Relaxed structures: SnTeS4

The Sn and Te atoms of SnTeS4 were arranged in different patterns on the sites that they share. All patterns used one cell of 24 atoms with 8 of these sites, and the atoms and the lattice relaxed.

SnTeS4 (P-1), relaxed in HSE06+D3 (VASP):
{"group": "P-1", "cell": {"a": 3.706, "b": 6.444, "c": 6.484, "alpha": 99.37, "beta": 106.53, "gamma": 90.01}, "sites": [["S", "2i", 0.122, 0.3627, 0.2449], ["S", "2i", 0.3809, 0.1175, 0.761], ["Sn", "1a", 0, 0, 0], ["Te", "1e", 0.5, 0.5, 0]]}

SnTeS4 (P-1), relaxed in rev-vdW-DF2 (VASP):
{"group": "P-1", "cell": {"a": 3.744, "b": 6.276, "c": 6.501, "alpha": 99.79, "beta": 90.02, "gamma": 107.29}, "sites": [["S", "2i", 0.1305, 0.2619, 0.3655], ["S", "2i", 0.3727, 0.7447, 0.1143], ["Sn", "1a", 0, 0, 0], ["Te", "1f", 0.5, 0, 0.5]]}

SnTeS4 (P-1), relaxed in r2SCAN+D3(BJ) (VASP):
{"group": "P-1", "cell": {"a": 3.719, "b": 6.315, "c": 6.474, "alpha": 99.73, "beta": 90.02, "gamma": 107.09}, "sites": [["S", "2i", 0.1275, 0.2556, 0.3637], ["S", "2i", 0.3758, 0.751, 0.115], ["Sn", "1a", 0, 0, 0], ["Te", "1f", 0.5, 0, 0.5]]}

SnTeS4 (P-1), P-1 order with 58% unlike pairs, relaxed in HSE06+D3 (VASP):
{"group": "P-1", "cell": {"a": 8.335, "b": 8.389, "c": 9.838, "alpha": 64.98, "beta": 75.43, "gamma": 72.21}, "sites": [["S", "2i", 0.0208, 0.7136, 0.8528], ["S", "2i", 0.106, 0.1558, 0.5245], ["S", "2i", 0.1547, 0.5816, 0.2152], ["S", "2i", 0.2155, 0.0493, 0.8952], ["S", "2i", 0.2715, 0.4799, 0.6023], ["S", "2i", 0.3318, 0.9197, 0.2756], ["S", "2i", 0.3965, 0.3448, 0.9687], ["S", "2i", 0.4667, 0.7902, 0.6731], ["Sn", "2i", 0.1245, 0.3868, 0.871], ["Sn", "2i", 0.2506, 0.2499, 0.2447], ["Te", "1d", 0.5, 0, 0], ["Te", "1g", 0, 0.5, 0.5], ["Te", "2i", 0.378, 0.1231, 0.6278]]}

SnTeS4 (P-1), P-1 order with 58% unlike pairs, relaxed in rev-vdW-DF2 (VASP):
{"group": "P-1", "cell": {"a": 8.225, "b": 8.238, "c": 9.798, "alpha": 113.95, "beta": 91.71, "gamma": 105.92}, "sites": [["S", "2i", 0.0316, 0.4381, 0.6559], ["S", "2i", 0.0903, 0.3239, 0.9732], ["S", "2i", 0.1594, 0.1945, 0.2895], ["S", "2i", 0.2057, 0.0558, 0.5901], ["S", "2i", 0.285, 0.926, 0.9003], ["S", "2i", 0.3311, 0.8062, 0.2145], ["S", "2i", 0.4008, 0.679, 0.532], ["S", "2i", 0.4716, 0.5653, 0.8336], ["Sn", "2i", 0.1227, 0.7467, 0.623], ["Sn", "2i", 0.2478, 0.5002, 0.2523], ["Te", "1a", 0, 0, 0], ["Te", "1f", 0.5, 0, 0.5], ["Te", "2i", 0.3754, 0.2502, 0.8752]]}

SnTeS4 (P-1), P-1 order with 58% unlike pairs, relaxed in r2SCAN+D3(BJ) (VASP):
{"group": "P-1", "cell": {"a": 8.233, "b": 8.248, "c": 9.789, "alpha": 114.33, "beta": 91.06, "gamma": 106.47}, "sites": [["S", "2i", 0.0289, 0.439, 0.654], ["S", "2i", 0.0935, 0.3229, 0.9755], ["S", "2i", 0.1565, 0.1965, 0.2881], ["S", "2i", 0.2081, 0.0538, 0.5923], ["S", "2i", 0.282, 0.9263, 0.8982], ["S", "2i", 0.3331, 0.8044, 0.2165], ["S", "2i", 0.3979, 0.6802, 0.5302], ["S", "2i", 0.4743, 0.5626, 0.8342], ["Sn", "2i", 0.1229, 0.7461, 0.6232], ["Sn", "2i", 0.2478, 0.5004, 0.2526], ["Te", "1a", 0, 0, 0], ["Te", "1f", 0.5, 0, 0.5], ["Te", "2i", 0.3755, 0.25, 0.8751]]}

SnTeS4 (P1), relaxed in HSE06+D3 (VASP):
24
Lattice="5.7783 -1.0503 6.0545 -1.7663 5.4076 6.0678 -1.7939 -7.5447 6.2268" pbc="T T T"
S 0.092 0.012 4.697
Sn 0.077 2.217 5.988
Te 0.062 -4.354 6.068
Sn 1.885 -1.147 6.15
Sn -1.689 5.28 6.1
Sn -1.693 -1.116 6.179
S 3.865 -2.237 7.535
S -1.733 1.114 7.54
S 1.983 1.053 7.527
S 0.069 4.191 7.549
S 2.293 -5.416 7.716
S 0.1 -1.906 7.708
S -1.999 -5.679 7.762
S 4.141 2.307 10.612
S 2.207 -1.405 10.728
S 0.17 -4.394 10.788
S 4.12 -4.292 10.809
S -1.862 -0.954 10.774
S -0.003 2.152 10.751
S 1.974 -7.732 10.917
Te 0.453 -2.314 12.223
Te 2.105 1.031 12.339
Te 2.068 -5.667 12.357
S 2.171 -3.196 13.736

SnTeS4 (P1), relaxed in rev-vdW-DF2 (VASP):
24
Lattice="5.7076 -1.0362 5.8322 -1.7791 5.454 5.8983 -1.7831 -7.5343 5.9932" pbc="T T T"
S 0.078 -0.031 4.453
Sn 1.954 -1.096 5.912
Sn 0.086 2.126 5.907
Sn -1.787 5.366 5.922
Te 0.08 -4.346 5.966
Sn -1.755 -1.097 5.96
S 3.847 -2.118 7.393
S -1.698 1.037 7.447
S 1.935 1.05 7.398
S 0.054 4.263 7.398
S -1.776 -5.52 7.547
S 2 -5.444 7.526
S 0.119 -2.092 7.457
S 0.093 -4.383 10.329
S 3.922 -4.243 10.273
S -1.791 -1.091 10.34
S 2.103 -1.117 10.272
S 0.144 2.24 10.284
S 3.961 2.202 10.259
S 2.026 -7.658 10.365
Te 2.063 1.105 11.799
Te 2.048 -5.412 11.851
Te 0.185 -2.155 11.855
S 2.151 -3.188 13.367

SnTeS4 (P1), relaxed in r2SCAN+D3(BJ) (VASP):
24
Lattice="5.7001 -1.0345 5.8722 -1.7706 5.4252 5.9293 -1.7767 -7.5045 6.0334" pbc="T T T"
S 0.082 -0.014 4.511
Sn 0.086 2.154 5.895
Te 0.061 -4.328 5.98
Sn -1.722 -1.088 6.001
Sn 1.917 -1.111 5.961
Sn -1.768 5.326 5.962
S 3.821 -2.163 7.399
S -1.701 1.078 7.431
S 1.938 1.062 7.393
S 0.064 4.24 7.404
S 2.129 -5.444 7.544
S 0.104 -2 7.503
S -1.854 -5.55 7.574
S 3.996 2.242 10.332
S 0.114 -4.371 10.412
S 3.999 -4.244 10.4
S 2.138 -1.192 10.37
S -1.815 -1.004 10.449
S 0.059 2.206 10.397
S 1.994 -7.666 10.489
Te 2.031 -5.459 11.939
Te 0.26 -2.168 11.928
Te 2.065 1.077 11.901
S 2.141 -3.177 13.403

SnTeS4 (P-1), P-1 order with 50% unlike pairs, relaxed in HSE06+D3 (VASP):
{"group": "P-1", "cell": {"a": 8.338, "b": 8.476, "c": 9.831, "alpha": 90.56, "beta": 114.21, "gamma": 107.05}, "sites": [["S", "2i", 0.0706, 0.7053, 0.5909], ["S", "2i", 0.0978, 0.2188, 0.1252], ["S", "2i", 0.1771, 0.6278, 0.2914], ["S", "2i", 0.1941, 0.1681, 0.7919], ["S", "2i", 0.2804, 0.0611, 0.4621], ["S", "2i", 0.3121, 0.5815, 0.9695], ["S", "2i", 0.4255, 0.5192, 0.6664], ["S", "2i", 0.4441, 0.0504, 0.1517], ["Sn", "2i", 0.1312, 0.429, 0.6991], ["Sn", "2i", 0.381, 0.315, 0.0613], ["Te", "2i", 0.1513, 0.9612, 0.1951], ["Te", "2i", 0.3495, 0.7845, 0.5482]]}

SnTeS4 (P-1), P-1 order with 50% unlike pairs, relaxed in rev-vdW-DF2 (VASP):
{"group": "P-1", "cell": {"a": 8.223, "b": 8.232, "c": 9.8, "alpha": 91.7, "beta": 114.0, "gamma": 105.86}, "sites": [["S", "2i", 0.0551, 0.7147, 0.5924], ["S", "2i", 0.07, 0.2307, 0.0995], ["S", "2i", 0.1802, 0.6419, 0.2765], ["S", "2i", 0.1961, 0.1608, 0.7832], ["S", "2i", 0.3039, 0.0966, 0.4749], ["S", "2i", 0.3126, 0.5944, 0.9683], ["S", "2i", 0.4384, 0.5201, 0.6621], ["S", "2i", 0.4436, 0.0356, 0.1484], ["Sn", "2i", 0.127, 0.4386, 0.6894], ["Sn", "2i", 0.377, 0.3164, 0.0623], ["Te", "2i", 0.1242, 0.9365, 0.187], ["Te", "2i", 0.3733, 0.8098, 0.5629]]}

SnTeS4 (P-1), P-1 order with 50% unlike pairs, relaxed in r2SCAN+D3(BJ) (VASP):
{"group": "P-1", "cell": {"a": 8.228, "b": 8.264, "c": 9.775, "alpha": 91.39, "beta": 114.08, "gamma": 106.09}, "sites": [["S", "2i", 0.0638, 0.7128, 0.5908], ["S", "2i", 0.0832, 0.2248, 0.1138], ["S", "2i", 0.1769, 0.6341, 0.2806], ["S", "2i", 0.1925, 0.1609, 0.7888], ["S", "2i", 0.2878, 0.0786, 0.4681], ["S", "2i", 0.3137, 0.5902, 0.9699], ["S", "2i", 0.4294, 0.5139, 0.6634], ["S", "2i", 0.4514, 0.0449, 0.1539], ["Sn", "2i", 0.1273, 0.4358, 0.6948], ["Sn", "2i", 0.3796, 0.3166, 0.065], ["Te", "2i", 0.1321, 0.945, 0.1906], ["Te", "2i", 0.363, 0.7995, 0.5575]]}
